Relaxed structures: VWN2

The amount of Sn in VWN2 was varied, by putting it in place of one W atom in cells of 32 and 16 atoms. In each cell the atoms and the lattice relaxed.

VWN2 (Pmm2), relaxed in PBE (VASP):
{"group": "Pmm2", "cell": {"a": 2.771, "b": 2.828, "c": 4.873}, "sites": [["N", "1a", 0, 0, 0.6727], ["N", "1b", 0, 0.5, 0.1616], ["V", "1c", 0.5, 0, 0.0037], ["W", "1d", 0.5, 0.5, 0.4952]]}

Sn substituting for W in VWN2 (Pmm2), 12.5% Sn, relaxed in r2SCAN (VASP):
{"group": "Fmm2", "cell": {"a": 11.139, "b": 11.317, "c": 9.739}, "sites": [["N", "8d", 0.1214, 0, 0.8312], ["N", "8d", 0.1381, 0, 0.3257], ["N", "16e", 0.1236, 0.1259, 0.0866], ["N", "16e", 0.1244, 0.2499, 0.8312], ["N", "16e", 0.1346, 0.1284, 0.5883], ["Sn", "4a", 0, 0, 0.4942], ["V", "8c", 0, 0.125, 0.7544], ["V", "8c", 0, 0.1289, 0.2493], ["V", "16e", 0.2494, 0.1261, 0.7513], ["W", "4a", 0, 0, 0.9993], ["W", "8b", 0.25, 0.25, 0.4995], ["W", "8c", 0, 0.2486, 0.997], ["W", "8d", 0.2467, 0, 0.9979]]}

Sn substituting for W in VWN2 (Pmm2), 12.5% Sn, relaxed in PBE (VASP):
{"group": "Fmm2", "cell": {"a": 11.193, "b": 11.366, "c": 9.784}, "sites": [["N", "8d", 0.1213, 0, 0.8314], ["N", "8d", 0.1394, 0, 0.3249], ["N", "16e", 0.1235, 0.126, 0.0864], ["N", "16e", 0.1242, 0.2498, 0.8313], ["N", "16e", 0.1354, 0.129, 0.5888], ["Sn", "4a", 0, 0, 0.4939], ["V", "8c", 0, 0.1251, 0.7546], ["V", "8c", 0, 0.1289, 0.2493], ["V", "16e", 0.2494, 0.1262, 0.7514], ["W", "4a", 0, 0, 0.9992], ["W", "8b", 0.25, 0.25, 0.4995], ["W", "8c", 0, 0.2487, 0.9969], ["W", "8d", 0.2468, 0, 0.9978]]}

Sn substituting for W in VWN2 (Pmm2), 25% Sn, relaxed in r2SCAN (VASP):
{"group": "Fmm2", "cell": {"a": 5.684, "b": 11.216, "c": 9.78}, "sites": [["N", "8c", 0, 0.1201, 0.2934], ["N", "8c", 0, 0.138, 0.7985], ["N", "16e", 0.2455, 0.1327, 0.036], ["Sn", "4a", 0, 0, 0.6323], ["V", "8b", 0.25, 0.25, 0.3748], ["V", "8d", 0.2432, 0, 0.3738], ["W", "4a", 0, 0, 0.1266], ["W", "8c", 0, 0.2484, 0.1249]]}

Sn substituting for W in VWN2 (Pmm2), 25% Sn, relaxed in PBE (VASP):
{"group": "Fmm2", "cell": {"a": 5.711, "b": 11.281, "c": 9.824}, "sites": [["N", "8c", 0, 0.12, 0.2932], ["N", "8c", 0, 0.1388, 0.799], ["N", "16e", 0.2444, 0.1334, 0.0357], ["Sn", "4a", 0, 0, 0.6325], ["V", "8b", 0.25, 0.25, 0.3747], ["V", "8d", 0.2433, 0, 0.3739], ["W", "4a", 0, 0, 0.1268], ["W", "8c", 0, 0.2487, 0.1249]]}
